Relaxed structures: IrPb2

In IrPb2, every Pb atom was replaced by Si, Ge or In. Each began in the structure of IrPb2, and the atoms and the lattice relaxed within its symmetry.

IrPb2 (Fm-3m), relaxed in PBEsol (GPAW):
{"group": "Fm-3m", "cell": {"a": 6.577}, "sites": [["Ir", "4a", 0, 0, 0], ["Pb", "8c", 0.25, 0.25, 0.25]]}

IrPb2 (Fm-3m), relaxed in BEEF-vdW (VASP):
{"group": "Fm-3m", "cell": {"a": 6.766}, "sites": [["Ir", "4a", 0, 0, 0], ["Pb", "8c", 0.25, 0.25, 0.25]]}

IrPb2 (Fm-3m), relaxed in BLYP (VASP):
{"group": "Fm-3m", "cell": {"a": 6.88}, "sites": [["Ir", "4a", 0, 0, 0], ["Pb", "8c", 0.25, 0.25, 0.25]]}

IrPb2 (Fm-3m), relaxed in LAK (VASP):
{"group": "Fm-3m", "cell": {"a": 6.776}, "sites": [["Ir", "4a", 0, 0, 0], ["Pb", "8c", 0.25, 0.25, 0.25]]}

IrPb2 (Fm-3m), relaxed in HSE06 (VASP):
{"group": "Fm-3m", "cell": {"a": 6.604}, "sites": [["Ir", "4a", 0, 0, 0], ["Pb", "8c", 0.25, 0.25, 0.25]]}

IrPb2 (Fm-3m), relaxed in sX-LDA (VASP):
{"group": "Fm-3m", "cell": {"a": 6.545}, "sites": [["Ir", "4a", 0, 0, 0], ["Pb", "8c", 0.25, 0.25, 0.25]]}

IrPb2 (Fm-3m), relaxed in vdW-DF2 (SIESTA):
{"group": "Fm-3m", "cell": {"a": 6.972}, "sites": [["Ir", "4a", 0, 0, 0], ["Pb", "8c", 0.25, 0.25, 0.25]]}

IrSi2 (Fm-3m), relaxed in r2SCAN (VASP):
{"group": "Fm-3m", "cell": {"a": 5.679}, "sites": [["Ir", "4a", 0, 0, 0], ["Si", "8c", 0.25, 0.25, 0.25]]}

IrSi2 (Fm-3m), relaxed in PBEsol (GPAW):
{"group": "Fm-3m", "cell": {"a": 5.68}, "sites": [["Ir", "4a", 0, 0, 0], ["Si", "8c", 0.25, 0.25, 0.25]]}

IrSi2 (Fm-3m), relaxed in BEEF-vdW (VASP):
{"group": "Fm-3m", "cell": {"a": 5.72}, "sites": [["Ir", "4a", 0, 0, 0], ["Si", "8c", 0.25, 0.25, 0.25]]}

IrSi2 (Fm-3m), relaxed in BLYP (VASP):
{"group": "Fm-3m", "cell": {"a": 5.828}, "sites": [["Ir", "4a", 0, 0, 0], ["Si", "8c", 0.25, 0.25, 0.25]]}

IrSi2 (Fm-3m), relaxed in LAK (VASP):
{"group": "Fm-3m", "cell": {"a": 5.682}, "sites": [["Ir", "4a", 0, 0, 0], ["Si", "8c", 0.25, 0.25, 0.25]]}

IrSi2 (Fm-3m), relaxed in HSE06 (VASP):
{"group": "Fm-3m", "cell": {"a": 5.664}, "sites": [["Ir", "4a", 0, 0, 0], ["Si", "8c", 0.25, 0.25, 0.25]]}

IrSi2 (Fm-3m), relaxed in sX-LDA (VASP):
{"group": "Fm-3m", "cell": {"a": 5.608}, "sites": [["Ir", "4a", 0, 0, 0], ["Si", "8c", 0.25, 0.25, 0.25]]}

IrGe2 (Fm-3m), relaxed in PBEsol (GPAW):
{"group": "Fm-3m", "cell": {"a": 5.905}, "sites": [["Ge", "8c", 0.25, 0.25, 0.25], ["Ir", "4a", 0, 0, 0]]}

IrGe2 (Fm-3m), relaxed in BEEF-vdW (VASP):
{"group": "Fm-3m", "cell": {"a": 6.003}, "sites": [["Ge", "8c", 0.25, 0.25, 0.25], ["Ir", "4a", 0, 0, 0]]}

IrGe2 (Fm-3m), relaxed in BLYP (VASP):
{"group": "Fm-3m", "cell": {"a": 6.112}, "sites": [["Ge", "8c", 0.25, 0.25, 0.25], ["Ir", "4a", 0, 0, 0]]}

IrGe2 (Fm-3m), relaxed in LAK (VASP):
{"group": "Fm-3m", "cell": {"a": 5.965}, "sites": [["Ge", "8c", 0.25, 0.25, 0.25], ["Ir", "4a", 0, 0, 0]]}

IrGe2 (Fm-3m), relaxed in HSE06 (VASP):
{"group": "Fm-3m", "cell": {"a": 5.913}, "sites": [["Ge", "8c", 0.25, 0.25, 0.25], ["Ir", "4a", 0, 0, 0]]}

IrGe2 (Fm-3m), relaxed in sX-LDA (VASP):
{"group": "Fm-3m", "cell": {"a": 5.851}, "sites": [["Ge", "8c", 0.25, 0.25, 0.25], ["Ir", "4a", 0, 0, 0]]}

IrGe2 (Fm-3m), relaxed in vdW-DF2 (SIESTA):
{"group": "Fm-3m", "cell": {"a": 6.183}, "sites": [["Ge", "8c", 0.25, 0.25, 0.25], ["Ir", "4a", 0, 0, 0]]}

IrIn2 (Fm-3m), relaxed in BEEF-vdW (VASP):
{"group": "Fm-3m", "cell": {"a": 6.458}, "sites": [["In", "8c", 0.25, 0.25, 0.25], ["Ir", "4a", 0, 0, 0]]}

IrIn2 (Fm-3m), relaxed in BLYP (VASP):
{"group": "Fm-3m", "cell": {"a": 6.545}, "sites": [["In", "8c", 0.25, 0.25, 0.25], ["Ir", "4a", 0, 0, 0]]}

IrIn2 (Fm-3m), relaxed in LAK (VASP):
{"group": "Fm-3m", "cell": {"a": 6.459}, "sites": [["In", "8c", 0.25, 0.25, 0.25], ["Ir", "4a", 0, 0, 0]]}

IrIn2 (Fm-3m), relaxed in sX-LDA (VASP):
{"group": "Fm-3m", "cell": {"a": 6.277}, "sites": [["In", "8c", 0.25, 0.25, 0.25], ["Ir", "4a", 0, 0, 0]]}

IrIn2 (Fm-3m), relaxed in vdW-DF2 (SIESTA):
{"group": "Fm-3m", "cell": {"a": 6.615}, "sites": [["In", "8c", 0.25, 0.25, 0.25], ["Ir", "4a", 0, 0, 0]]}

IrIn2 (Fm-3m), held on the lattice of IrPb2, relaxed in r2SCAN (VASP):
{"group": "Fm-3m", "cell": {"a": 6.639}, "sites": [["In", "8c", 0.25, 0.25, 0.25], ["Ir", "4a", 0, 0, 0]]}

IrIn2 (Fm-3m), held on the lattice of IrPb2, relaxed in PBEsol (GPAW):
{"group": "Fm-3m", "cell": {"a": 6.577}, "sites": [["In", "8c", 0.25, 0.25, 0.25], ["Ir", "4a", 0, 0, 0]]}

IrIn2 (Fm-3m), held on the lattice of IrPb2, relaxed in BEEF-vdW (VASP):
{"group": "Fm-3m", "cell": {"a": 6.766}, "sites": [["In", "8c", 0.25, 0.25, 0.25], ["Ir", "4a", 0, 0, 0]]}

IrIn2 (Fm-3m), held on the lattice of IrPb2, relaxed in BLYP (VASP):
{"group": "Fm-3m", "cell": {"a": 6.88}, "sites": [["In", "8c", 0.25, 0.25, 0.25], ["Ir", "4a", 0, 0, 0]]}

IrIn2 (Fm-3m), held on the lattice of IrPb2, relaxed in LAK (VASP):
{"group": "Fm-3m", "cell": {"a": 6.776}, "sites": [["In", "8c", 0.25, 0.25, 0.25], ["Ir", "4a", 0, 0, 0]]}

IrIn2 (Fm-3m), held on the lattice of IrPb2, relaxed in HSE06 (VASP):
{"group": "Fm-3m", "cell": {"a": 6.604}, "sites": [["In", "8c", 0.25, 0.25, 0.25], ["Ir", "4a", 0, 0, 0]]}

IrIn2 (Fm-3m), held on the lattice of IrPb2, relaxed in sX-LDA (VASP):
{"group": "Fm-3m", "cell": {"a": 6.545}, "sites": [["In", "8c", 0.25, 0.25, 0.25], ["Ir", "4a", 0, 0, 0]]}

IrIn2 (Fm-3m), held on the lattice of IrPb2, relaxed in vdW-DF2 (SIESTA):
{"group": "Fm-3m", "cell": {"a": 6.973}, "sites": [["In", "8c", 0.25, 0.25, 0.25], ["Ir", "4a", 0, 0, 0]]}
